Crystal record: LaEuTi2O6 (P4/mmm)

The starting structure is that of LaTiO3 (Pm-3m), with 1/2 of the La replaced by Eu in one ordered arrangement.

How was it computed?
The geometry is from PBEsol (VASP, 520 eV cutoff) under symmetry constraints. Values from the machine-learned potential PET-OMat-S follow a separate relaxation.

Computing times, on virtual CPUs of a shared Intel Xeon server
Method | k-points | One run
PBEsol (VASP) | 8×8×4 | 8.1 min on 16 CPUs
HSE06 (VASP) | 4×4×2 | 19 min on 16 CPUs
PET-OMat-S | n/a | under 1 s on 1 CPU
One run is the wall time to compute the 10-atom cell from scratch, at fixed geometry with those k-points, plus any analysis of its bands, orbitals and charges, which differs between methods.

A machine-learned potential finds that this structure, once disturbed, distorts and gains at least 28 meV per atom. PBEsol: Without U the 4f levels lie too near the Fermi level. The density of states is a broadened average over interpolated bands, and can be 20% or more from the value at the Fermi level itself. The spins were started parallel, and another order may lie lower.

Where are the atoms?
The crystal is tetragonal, P4/mmm (No. 123), with a = 3.896 Å, c = 7.789 Å. Its sites are O 4i (0, 1/2, 0.257), 1c (1/2, 1/2, 0), 1d (1/2, 1/2, 1/2); Ti 2h (1/2, 1/2, 0.248); La 1b (0, 0, 1/2); Eu 1a (0, 0, 0).

What is known of its stability?
At 0 K, PET-OMat-S finds it unstable, with imaginary vibration in a supercell of 40 atoms (down to 153i cm⁻¹).

What does the calculation predict?
Formation energy (eV/atom): PBEsol gives −3.337
Spin moment per atom (μB): PBEsol gives 0.68
Volume per atom (Å³): PBEsol gives 11.82, PET-OMat-S gives 12.32
Bulk modulus (GPa): PET-OMat-S gives 175
Density of states at E_F (states/eV per atom): PBEsol gives 0.34

It has no band gap in PBEsol, and the states at the Fermi level are mainly Eu f and Ti d. With 10×10×5 k-points in place of 8×8×4, PBEsol gives a density of states at E_F of 0.40 states/eV per atom.